Relaxed structures: Cu2HgGeS4

In Cu2HgGeS4, one Cu atom in 10 was replaced by Ga, In or Te. All runs used one cell of 40 atoms, in which the atoms and the lattice relaxed.

Cu2HgGeS4 (I-42m), relaxed in SOGGA (VASP):
{"group": "I-42m", "cell": {"a": 5.439, "c": 10.4}, "sites": [["Cu", "4d", 0, 0.5, 0.25], ["Ge", "2b", 0, 0, 0.5], ["Hg", "2a", 0, 0, 0], ["S", "8i", 0.2271, 0.2271, 0.3633]]}

Ga substituting for Cu in Cu2HgGeS4 (I-42m), 1 in 10, relaxed in r2SCAN (our DFT code):
{"group": "I-4", "cell": {"a": 12.483, "c": 10.47}, "sites": [["Cu", "2a", 0, 0, 0], ["Cu", "8g", 0.098, 0.7012, 0.5036], ["Cu", "8g", 0.0989, 0.6993, 0.0003], ["Ga", "2b", 0, 0, 0.5], ["Ge", "2c", 0, 0.5, 0.25], ["Ge", "8g", 0.0963, 0.2037, 0.7537], ["Hg", "2d", 0, 0.5, 0.75], ["Hg", "8g", 0.1106, 0.2049, 0.2412], ["S", "8g", 0.0364, 0.8454, 0.8887], ["S", "8g", 0.046, 0.367, 0.113], ["S", "8g", 0.0555, 0.3364, 0.6143], ["S", "8g", 0.0611, 0.8536, 0.3824], ["S", "8g", 0.2337, 0.2438, 0.8887]]}

Ga substituting for Cu in Cu2HgGeS4 (I-42m), 1 in 10, relaxed in PBEsol (our DFT code):
{"group": "I-4", "cell": {"a": 12.302, "c": 10.55}, "sites": [["Cu", "2a", 0, 0, 0], ["Cu", "8g", 0.0981, 0.7008, 0.5026], ["Cu", "8g", 0.0987, 0.699, 0.0008], ["Ga", "2b", 0, 0, 0.5], ["Ge", "2c", 0, 0.5, 0.25], ["Ge", "8g", 0.0966, 0.2045, 0.7541], ["Hg", "2d", 0, 0.5, 0.75], ["Hg", "8g", 0.11, 0.2034, 0.2431], ["S", "8g", 0.0388, 0.8459, 0.8906], ["S", "8g", 0.0468, 0.3644, 0.1127], ["S", "8g", 0.0546, 0.3392, 0.6125], ["S", "8g", 0.0594, 0.851, 0.3823], ["S", "8g", 0.2367, 0.2451, 0.8906]]}

Ga substituting for Cu in Cu2HgGeS4 (I-42m), 1 in 10, relaxed in SOGGA (VASP):
{"group": "I-4", "cell": {"a": 12.284, "c": 10.45}, "sites": [["Cu", "2a", 0, 0, 0], ["Cu", "8g", 0.098, 0.7013, 0.503], ["Cu", "8g", 0.0983, 0.6991, 0.0006], ["Ga", "2b", 0, 0, 0.5], ["Ge", "2c", 0, 0.5, 0.25], ["Ge", "8g", 0.0966, 0.2044, 0.7541], ["Hg", "2d", 0, 0.5, 0.75], ["Hg", "8g", 0.1104, 0.2039, 0.2428], ["S", "8g", 0.0381, 0.8459, 0.8904], ["S", "8g", 0.0469, 0.3651, 0.1122], ["S", "8g", 0.0549, 0.3385, 0.6125], ["S", "8g", 0.0598, 0.8514, 0.3819], ["S", "8g", 0.2359, 0.2446, 0.8908]]}

In substituting for Cu in Cu2HgGeS4 (I-42m), 1 in 10, relaxed in r2SCAN (our DFT code):
{"group": "I-4", "cell": {"a": 12.585, "c": 10.412}, "sites": [["Cu", "2a", 0, 0, 0], ["Cu", "8g", 0.0976, 0.6966, 0.5023], ["Cu", "8g", 0.1014, 0.6998, 0.9989], ["Ge", "2c", 0, 0.5, 0.25], ["Ge", "8g", 0.0978, 0.2052, 0.7565], ["Hg", "2d", 0, 0.5, 0.75], ["Hg", "8g", 0.1131, 0.2068, 0.2372], ["In", "2b", 0, 0, 0.5], ["S", "8g", 0.0348, 0.8452, 0.8892], ["S", "8g", 0.042, 0.3675, 0.1119], ["S", "8g", 0.056, 0.3351, 0.615], ["S", "8g", 0.0662, 0.8438, 0.3725], ["S", "8g", 0.2331, 0.2463, 0.8906]]}

In substituting for Cu in Cu2HgGeS4 (I-42m), 1 in 10, relaxed in PBEsol (our DFT code):
{"group": "I-4", "cell": {"a": 12.367, "c": 10.553}, "sites": [["Cu", "2a", 0, 0, 0], ["Cu", "8g", 0.0977, 0.6963, 0.5018], ["Cu", "8g", 0.1015, 0.6997, 0.9996], ["Ge", "2c", 0, 0.5, 0.25], ["Ge", "8g", 0.0977, 0.2059, 0.7566], ["Hg", "2d", 0, 0.5, 0.75], ["Hg", "8g", 0.1122, 0.2052, 0.2396], ["In", "2b", 0, 0, 0.5], ["S", "8g", 0.0383, 0.846, 0.8911], ["S", "8g", 0.043, 0.3644, 0.1117], ["S", "8g", 0.055, 0.3387, 0.6131], ["S", "8g", 0.0635, 0.8409, 0.3726], ["S", "8g", 0.2367, 0.2477, 0.8916]]}

In substituting for Cu in Cu2HgGeS4 (I-42m), 1 in 10, relaxed in SOGGA (VASP):
{"group": "I-4", "cell": {"a": 12.35, "c": 10.449}, "sites": [["Cu", "2a", 0, 0, 0], ["Cu", "8g", 0.0975, 0.6967, 0.5018], ["Cu", "8g", 0.1014, 0.6998, 0.9994], ["Ge", "2c", 0, 0.5, 0.25], ["Ge", "8g", 0.0978, 0.2057, 0.7567], ["Hg", "2d", 0, 0.5, 0.75], ["Hg", "8g", 0.1129, 0.2057, 0.2388], ["In", "2b", 0, 0, 0.5], ["S", "8g", 0.0374, 0.8458, 0.8911], ["S", "8g", 0.0428, 0.3651, 0.1112], ["S", "8g", 0.0553, 0.3379, 0.6134], ["S", "8g", 0.0637, 0.8411, 0.3718], ["S", "8g", 0.236, 0.2475, 0.8921]]}

Te substituting for Cu in Cu2HgGeS4 (I-42m), 1 in 10, relaxed in r2SCAN (our DFT code) (doubtful: the cells may differ in a second way, such as a distortion that only some of them made, so their differences needn't come from the stated change):
40
Lattice="-8.491 -2.9115 5.3806 2.664 -8.3173 5.3369 8.4062 2.8237 5.1968" pbc="T T T"
Te 1.618 0.509 2.19
Cu -0.115 -2.929 2.772
S -1.337 -4.448 3.948
S 4.479 1.258 3.878
S 1.075 -1.496 4.101
Hg -2.857 -2.856 5.335
Ge 5.572 -0.05 5.292
Ge -0.047 -5.655 5.36
Hg 2.829 -2.957 5.366
Ge -0.092 -0.108 5.411
S 3.854 -5.911 6.009
S -1.321 -6.909 6.722
S -4.372 -4.383 6.692
S 4.3 -1.311 6.707
S 1.119 -4.352 6.809
S -1.361 -1.337 6.799
S 6.785 1.115 6.761
Cu -2.762 -5.517 7.821
Cu 2.763 -0.056 7.915
Cu -0.139 -8.398 8.027
Cu 5.506 -2.868 7.955
Cu -0.108 -2.838 8.008
Cu 2.597 -5.761 8.075
S -4.048 -6.958 8.999
S 1.531 -1.615 9.112
S -1.687 -9.631 9.202
S -1.589 -4.114 9.235
S 3.981 -4.142 9.164
S 9.696 -3.999 9.152
S 1.292 -7.167 9.328
Ge -2.77 -8.115 10.46
Hg 5.485 -5.725 10.566
Ge 2.78 -2.84 10.562
Hg -0.182 -0.418 10.625
Hg -0.088 -5.506 10.785
S -1.578 -7.132 12.101
S 3.887 -7.135 12.063
S 1.505 -4.017 12.069
Cu 2.706 -5.565 13.284
Cu -0.123 -8.412 13.432

Te substituting for Cu in Cu2HgGeS4 (I-42m), 1 in 10, relaxed in PBEsol (our DFT code) (doubtful: the cells may differ in a second way, such as a distortion that only some of them made, so their differences needn't come from the stated change):
40
Lattice="-8.3859 -2.8702 5.3408 2.6507 -8.2366 5.3085 8.3156 2.7892 5.1825" pbc="T T T"
Te 1.626 0.475 2.215
Cu -0.105 -2.894 2.744
S 4.406 1.23 3.828
S -1.33 -4.384 3.91
S 1.097 -1.503 4.064
Ge -0.031 -5.592 5.331
Hg 2.832 -2.94 5.344
Hg -2.816 -2.828 5.306
Ge 5.523 -0.051 5.269
Ge -0.073 -0.097 5.374
S 3.772 -5.868 5.982
S -1.317 -6.842 6.704
S -4.333 -4.297 6.694
S 4.252 -1.31 6.703
S 6.731 1.129 6.743
S 1.136 -4.285 6.791
S -1.349 -1.325 6.771
Cu -2.735 -5.449 7.784
Cu 5.458 -2.837 7.918
Cu 2.747 -0.047 7.878
Cu -0.127 -8.307 7.976
Cu 2.611 -5.664 8.028
Cu -0.097 -2.794 7.962
S -4.009 -6.897 8.929
S 1.517 -1.583 9.047
S -1.629 -9.551 9.14
S 3.971 -4.105 9.114
S 9.619 -3.984 9.1
S 1.31 -7.079 9.229
S -1.541 -4.083 9.16
Ge -2.721 -8.035 10.417
Hg 5.458 -5.659 10.518
Ge 2.754 -2.81 10.523
Hg -0.137 -0.399 10.569
Hg -0.065 -5.479 10.689
S 3.89 -7.043 12.017
S 1.475 -4.002 12.026
S -1.525 -7.047 12.068
Cu 2.687 -5.515 13.218
Cu -0.106 -8.323 13.362

Te substituting for Cu in Cu2HgGeS4 (I-42m), 1 in 10, relaxed in SOGGA (VASP) (doubtful: the cells may differ in a second way, such as a distortion that only some of them made, so their differences needn't come from the stated change):
40
Lattice="-8.3651 -2.86 5.3105 2.6404 -8.203 5.2748 8.29 2.776 5.1436" pbc="T T T"
Te 1.609 0.501 2.196
Cu -0.103 -2.875 2.733
S 4.387 1.199 3.787
S -1.32 -4.376 3.881
S 1.108 -1.487 4.031
Ge 5.504 -0.059 5.231
Ge -0.027 -5.574 5.297
Hg 2.828 -2.946 5.295
Hg -2.797 -2.832 5.272
Ge -0.071 -0.1 5.336
S 3.745 -5.807 5.934
S -1.316 -6.816 6.654
S -4.339 -4.263 6.664
S 1.123 -4.269 6.749
S -1.345 -1.317 6.726
S 4.236 -1.31 6.652
S 6.699 1.119 6.7
Cu -2.723 -5.408 7.714
Cu 2.735 -0.051 7.818
Cu -0.141 -8.275 7.93
Cu -0.105 -2.78 7.917
Cu 5.432 -2.831 7.864
Cu 2.579 -5.643 7.989
S -3.979 -6.87 8.853
S 9.592 -3.971 9.037
S 1.515 -1.582 8.985
S -1.631 -9.522 9.088
S -1.536 -4.07 9.109
S 3.95 -4.09 9.056
S 1.295 -7.058 9.179
Ge -2.717 -8.008 10.348
Hg 5.44 -5.65 10.442
Ge 2.747 -2.795 10.456
Hg -0.143 -0.41 10.503
Hg -0.068 -5.46 10.644
S 3.868 -7.015 11.937
S -1.531 -7.03 11.996
S 1.474 -3.976 11.951
Cu 2.675 -5.49 13.143
Cu -0.116 -8.299 13.288

Te substituting for Cu in Cu2HgGeS4 (I-42m), 1 in 10, relaxed in HSE06 (our DFT code) (doubtful: the cells may differ in a second way, such as a distortion that only some of them made, so their differences needn't come from the stated change):
40
Lattice="-8.4704 -2.921 5.4138 2.6677 -8.3472 5.3844 8.4049 2.8436 5.2649" pbc="T T T"
Te 1.632 0.474 2.186
Cu -0.093 -2.934 2.784
S -1.321 -4.457 4.013
S 4.441 1.242 3.956
S 1.091 -1.478 4.152
Ge -0.043 -5.67 5.411
Hg -2.835 -2.871 5.387
Hg 2.828 -2.92 5.413
Ge 5.565 -0.042 5.357
Ge -0.07 -0.099 5.459
S 3.876 -5.988 6.081
S -4.392 -4.385 6.717
S 4.301 -1.302 6.748
S -1.318 -6.913 6.766
S 1.146 -4.367 6.817
S -1.352 -1.326 6.822
S 6.781 1.124 6.809
Cu -2.774 -5.52 7.907
Cu 5.524 -2.853 8.029
Cu 2.768 -0.036 8.017
Cu -0.122 -8.414 8.093
Cu 2.635 -5.75 8.149
Cu -0.1 -2.85 8.059
S -4.045 -6.984 9.136
S 1.533 -1.629 9.237
S -1.663 -9.651 9.327
S 3.999 -4.14 9.287
S 9.681 -4.027 9.305
S 1.353 -7.188 9.421
S -1.585 -4.119 9.354
Ge -2.751 -8.142 10.564
Hg 5.51 -5.702 10.678
Ge 2.787 -2.847 10.665
Hg -0.176 -0.435 10.72
Hg -0.047 -5.522 10.832
S 3.906 -7.156 12.137
S -1.549 -7.132 12.148
S 1.53 -4.039 12.138
Cu 2.725 -5.602 13.43
Cu -0.126 -8.447 13.557
